Crystal record: Cd3BPO7 (Cm)

This crystal was modelled from Zn3BPO7 (Cm) by replacing Zn by Cd.

How was it computed?
VASP relaxed the cell in r2SCAN, with PBE PAW potentials (B, O, P, Cd), a 520 eV cutoff, Gaussian smearing of 0.02 eV. That geometry also served for the hybrid HSE06 (VASP). A copy was also relaxed with PBEsol (VASP).

Computing times, on virtual CPUs of a shared Intel Xeon server
Method | k-points | One run
r2SCAN (VASP) | 3×3×6 | not given
r2SCAN (GPAW) | 3×3×6 | 38 min on 8 CPUs
PBEsol (VASP) | 3×3×6 | not given
HSE06 (VASP) | 2×2×3 | not given
One run is the wall time to compute the 24-atom cell from scratch, at fixed geometry with those k-points, plus any analysis of its bands, orbitals and charges, which differs between methods.

The formation energy's elemental references include orthorhombic P.

Where are the atoms?
The crystal is monoclinic, Cm (No. 8), with a = 10.363 Å, b = 13.597 Å, c = 5.181 Å, β = 119.9°. Its sites are B 4b (0.1478, 0.2334, 0.650); O 2a (0.9542, 0, 0.622), 2a (0.8540, 0, 0.062), 2a (0.4100, 0, 0.733), 2a (0.1647, 0, 0.251), 4b (0.3847, 0.0932, 0.296), 4b (0.2965, 0.2433, 0.731), 4b (0.2235, 0.4068, 0.283), 4b (0.1071, 0.2356, 0.867), 4b (0.0393, 0.2245, 0.354); P 2a (0.8140, 0, 0.311), 2a (0.3339, 0, 0.388); Cd 4b (0.4852, 0.3834, 0.973), 4b (0.4855, 0.1361, 0.009), 4b (0.3159, 0.2512, 0.318). B has 3 O at 1.38 to 1.39 Å; P has 4 O at 1.53 to 1.55 Å.

What does the calculation predict?
Property | r2SCAN | HSE06 | PBEsol
Band gap (eV) | 2.86 | 4.02 | 2.27
Formation energy (eV/atom) | −2.018 | n/a | −1.841
Volume per atom (Å³) | 13.18 | n/a | 13.15
Harmonic-mean electron mass (m_e) | 0.415 | n/a | 0.403

In r2SCAN the gap is indirect; the valence edge is mainly O p; the conduction edge is mainly Cd s and O s.